Relaxed structures: AlGa

Biaxial strain was applied to AlGa in the (0001) plane. Positive strain is tensile. Indices refer to the conventional cell of the ordered crystal (R-3m). On the cubic axes of the simpler crystal in which Al and Ga aren't told apart, (0001) is of the type {111}. The atoms and the rest of the lattice relaxed, so that the only stress is the imposed one.

AlGa (R-3m), relaxed in AM05 (VASP):
{"group": "R-3m", "cell": {"a": 2.923, "c": 13.462}, "sites": [["Al", "3b", 0, 0, 0.5], ["Ga", "3a", 0, 0, 0]]}

AlGa (R-3m), relaxed in OFR2 (VASP):
{"group": "R-3m", "cell": {"a": 2.922, "c": 13.309}, "sites": [["Al", "3b", 0, 0, 0.5], ["Ga", "3a", 0, 0, 0]]}

AlGa (R-3m), relaxed in HSE06 (our DFT code):
{"group": "R-3m", "cell": {"a": 2.916, "c": 13.934}, "sites": [["Al", "3b", 0, 0, 0.5], ["Ga", "3a", 0, 0, 0]]}

AlGa (R-3m), relaxed in LDA (CP2K):
{"group": "R-3m", "cell": {"a": 2.93, "c": 13.159}, "sites": [["Al", "3b", 0, 0, 0.5], ["Ga", "3a", 0, 0, 0]]}

AlGa (R-3m), -0.5% biaxial strain in the (0001) plane, relaxed in r2SCAN (our DFT code) (doubtful):
{"group": "R-3m", "cell": {"a": 2.916, "c": 13.404}, "sites": [["Al", "3b", 0, 0, 0.5], ["Ga", "3a", 0, 0, 0]]}

AlGa (R-3m), -0.5% biaxial strain in the (0001) plane, relaxed in PBEsol (our DFT code) (doubtful: the k-mesh, or the interpolation on it, may be too coarse):
{"group": "R-3m", "cell": {"a": 2.92, "c": 13.512}, "sites": [["Al", "3b", 0, 0, 0.5], ["Ga", "3a", 0, 0, 0]]}

AlGa (R-3m), -0.5% biaxial strain in the (0001) plane, relaxed in AM05 (VASP) (doubtful: the k-mesh, or the interpolation on it, may be too coarse):
{"group": "R-3m", "cell": {"a": 2.909, "c": 13.499}, "sites": [["Al", "3b", 0, 0, 0.5], ["Ga", "3a", 0, 0, 0]]}

AlGa (R-3m), -0.5% biaxial strain in the (0001) plane, relaxed in OFR2 (VASP) (doubtful: the k-mesh, or the interpolation on it, may be too coarse):
{"group": "R-3m", "cell": {"a": 2.907, "c": 13.358}, "sites": [["Al", "3b", 0, 0, 0.5], ["Ga", "3a", 0, 0, 0]]}

AlGa (R-3m), -0.5% biaxial strain in the (0001) plane, relaxed in HSE06 (our DFT code) (doubtful: the k-mesh, or the interpolation on it, may be too coarse):
{"group": "R-3m", "cell": {"a": 2.902, "c": 14.005}, "sites": [["Al", "3b", 0, 0, 0.5], ["Ga", "3a", 0, 0, 0]]}

AlGa (R-3m), -0.5% biaxial strain in the (0001) plane, relaxed in LDA (CP2K) (doubtful: the k-mesh, or the interpolation on it, may be too coarse):
{"group": "R-3m", "cell": {"a": 2.914, "c": 13.259}, "sites": [["Al", "3b", 0, 0, 0.5], ["Ga", "3a", 0, 0, 0]]}

AlGa (R-3m), -1% biaxial strain in the (0001) plane, relaxed in r2SCAN (our DFT code) (doubtful):
{"group": "R-3m", "cell": {"a": 2.901, "c": 13.441}, "sites": [["Al", "3b", 0, 0, 0.5], ["Ga", "3a", 0, 0, 0]]}

AlGa (R-3m), -1% biaxial strain in the (0001) plane, relaxed in PBEsol (our DFT code) (doubtful: the k-mesh, or the interpolation on it, may be too coarse):
{"group": "R-3m", "cell": {"a": 2.906, "c": 13.558}, "sites": [["Al", "3b", 0, 0, 0.5], ["Ga", "3a", 0, 0, 0]]}

AlGa (R-3m), -1% biaxial strain in the (0001) plane, relaxed in AM05 (VASP) (doubtful: the k-mesh, or the interpolation on it, may be too coarse):
{"group": "R-3m", "cell": {"a": 2.894, "c": 13.561}, "sites": [["Al", "3b", 0, 0, 0.5], ["Ga", "3a", 0, 0, 0]]}

AlGa (R-3m), -1% biaxial strain in the (0001) plane, relaxed in OFR2 (VASP) (doubtful: the k-mesh, or the interpolation on it, may be too coarse):
{"group": "R-3m", "cell": {"a": 2.892, "c": 13.403}, "sites": [["Al", "3b", 0, 0, 0.5], ["Ga", "3a", 0, 0, 0]]}

AlGa (R-3m), -1% biaxial strain in the (0001) plane, relaxed in HSE06 (our DFT code) (doubtful: the k-mesh, or the interpolation on it, may be too coarse):
{"group": "R-3m", "cell": {"a": 2.887, "c": 14.076}, "sites": [["Al", "3b", 0, 0, 0.5], ["Ga", "3a", 0, 0, 0]]}

AlGa (R-3m), -1% biaxial strain in the (0001) plane, relaxed in LDA (CP2K) (doubtful: the k-mesh, or the interpolation on it, may be too coarse):
{"group": "R-3m", "cell": {"a": 2.9, "c": 13.316}, "sites": [["Al", "3b", 0, 0, 0.5], ["Ga", "3a", 0, 0, 0]]}

AlGa (R-3m), -1.5% biaxial strain in the (0001) plane, relaxed in r2SCAN (our DFT code) (doubtful):
{"group": "R-3m", "cell": {"a": 2.886, "c": 13.479}, "sites": [["Al", "3b", 0, 0, 0.5], ["Ga", "3a", 0, 0, 0]]}

AlGa (R-3m), -1.5% biaxial strain in the (0001) plane, relaxed in PBEsol (our DFT code) (doubtful: the k-mesh, or the interpolation on it, may be too coarse):
{"group": "R-3m", "cell": {"a": 2.891, "c": 13.743}, "sites": [["Al", "3b", 0, 0, 0.5], ["Ga", "3a", 0, 0, 0]]}

AlGa (R-3m), -1.5% biaxial strain in the (0001) plane, relaxed in AM05 (VASP) (doubtful: the k-mesh, or the interpolation on it, may be too coarse):
{"group": "R-3m", "cell": {"a": 2.88, "c": 13.883}, "sites": [["Al", "3b", 0, 0, 0.5], ["Ga", "3a", 0, 0, 0]]}

AlGa (R-3m), -1.5% biaxial strain in the (0001) plane, relaxed in OFR2 (VASP) (doubtful: the k-mesh, or the interpolation on it, may be too coarse):
{"group": "R-3m", "cell": {"a": 2.878, "c": 13.457}, "sites": [["Al", "3b", 0, 0, 0.5], ["Ga", "3a", 0, 0, 0]]}

AlGa (R-3m), -1.5% biaxial strain in the (0001) plane, relaxed in HSE06 (our DFT code) (doubtful: the k-mesh, or the interpolation on it, may be too coarse):
{"group": "R-3m", "cell": {"a": 2.873, "c": 14.113}, "sites": [["Al", "3b", 0, 0, 0.5], ["Ga", "3a", 0, 0, 0]]}

AlGa (R-3m), -1.5% biaxial strain in the (0001) plane, relaxed in LDA (CP2K) (doubtful: the k-mesh, or the interpolation on it, may be too coarse):
{"group": "R-3m", "cell": {"a": 2.885, "c": 13.37}, "sites": [["Al", "3b", 0, 0, 0.5], ["Ga", "3a", 0, 0, 0]]}

AlGa (R-3m), -1.5% biaxial strain in the (0001) plane, other dimensions held, relaxed in r2SCAN (our DFT code) (doubtful):
{"group": "R-3m", "cell": {"a": 2.886, "c": 13.363}, "sites": [["Al", "3b", 0, 0, 0.5], ["Ga", "3a", 0, 0, 0]]}

AlGa (R-3m), -1.5% biaxial strain in the (0001) plane, other dimensions held, relaxed in PBEsol (our DFT code):
{"group": "R-3m", "cell": {"a": 2.891, "c": 13.459}, "sites": [["Al", "3b", 0, 0, 0.5], ["Ga", "3a", 0, 0, 0]]}

AlGa (R-3m), -1.5% biaxial strain in the (0001) plane, other dimensions held, relaxed in AM05 (VASP):
{"group": "R-3m", "cell": {"a": 2.88, "c": 13.458}, "sites": [["Al", "3b", 0, 0, 0.5], ["Ga", "3a", 0, 0, 0]]}

AlGa (R-3m), -1.5% biaxial strain in the (0001) plane, other dimensions held, relaxed in OFR2 (VASP):
{"group": "R-3m", "cell": {"a": 2.878, "c": 13.309}, "sites": [["Al", "3b", 0, 0, 0.5], ["Ga", "3a", 0, 0, 0]]}

AlGa (R-3m), -1.5% biaxial strain in the (0001) plane, other dimensions held, relaxed in HSE06 (our DFT code):
{"group": "R-3m", "cell": {"a": 2.873, "c": 13.927}, "sites": [["Al", "3b", 0, 0, 0.5], ["Ga", "3a", 0, 0, 0]]}

AlGa (R-3m), -1.5% biaxial strain in the (0001) plane, other dimensions held, relaxed in LDA (CP2K):
{"group": "R-3m", "cell": {"a": 2.885, "c": 13.167}, "sites": [["Al", "3b", 0, 0, 0.5], ["Ga", "3a", 0, 0, 0]]}
